Rb3KI8 (Cm)

This crystal was built from CsBr2 (C2/m) by replacing 75% of the Cs by Rb in an ordered pattern, then replacing Br by I, then replacing Cs by K.

Method
Structure relaxed by PBEsol in a DFT program. Also run on that structure: the hybrid HSE06 and the hybrid DD-RSH-CAM+SOC.

Computing times, on virtual CPUs of a shared AMD EPYC server
Method | k-points | One run
PBEsol | 4×3×4 | 1.9 min on 1 CPU
r2SCAN | 4×3×4 | 62 s on 2 CPUs
DD-RSH-CAM+SOC | 2×2×2 | 4 min on 6 CPUs
HSE06 | 3×2×3 | 2.8 min on 2 CPUs
One run is the wall time to compute the 12-atom cell from scratch, at fixed geometry with those k-points, plus any analysis of its bands, orbitals and charges, which differs between methods. One run of DD-RSH-CAM+SOC leaves out the run for its permittivity. Semilocal runs correct the energies, forces and stresses of HSE06 for a coarse k-mesh, and a single run's time leaves them out.

The formation energy's elemental references include the I2 molecule. DD-RSH-CAM is a range-separated dielectric-dependent hybrid on PBE, with full exact exchange at short range and a share 1/ε∞ at long range. Its range is here the published mean, and isn't fitted. By the cell's electronic permittivity in r2SCAN, 1/ε∞ is 16.2%. The HSE06 k-mesh is coarse, which can put its gap about 0.05 eV off.

Properties
Band gap (eV): PBEsol gives 1.18, HSE06 gives 1.65, DD-RSH-CAM+SOC gives 1.91
Formation energy (eV/atom): PBEsol gives −1.214
Volume per atom (Å³): PBEsol gives 48.18
Bulk modulus (GPa): PBEsol gives 9
Shear modulus (GPa): PBEsol gives 3
Debye temperature from elasticity (K): PBEsol gives 82

In PBEsol the gap is indirect; the valence edge is mainly I p; the conduction edge is mainly I p.

Stability
At 0 K, PBEsol finds a vibration that is very soft or unstable.

Structure
The crystal is monoclinic, Cm (No. 8), with a = 20.494 Å, b = 6.666 Å, c = 9.462 Å, β = 116.5°. Its sites are I 2a (0.3285, 0, 0.471), 2a (0.8218, 0, 0.966), 2a (0.1710, 0, 0.023), 2a (0.6716, 0, 0.536), 2a (0.4509, 0, 0.838), 2a (0.9445, 0, 0.331), 2a (0.0529, 0, 0.660), 2a (0.5571, 0, 0.171); Rb 2a (0.1350, 0, 0.367), 2a (0.3659, 0, 0.132), 2a (0.8662, 0, 0.636); K 2a (0.6347, 0, 0.869). K has 8 I at 3.52 to 3.85 Å; Rb has 8 I at 3.61 to 3.88 Å.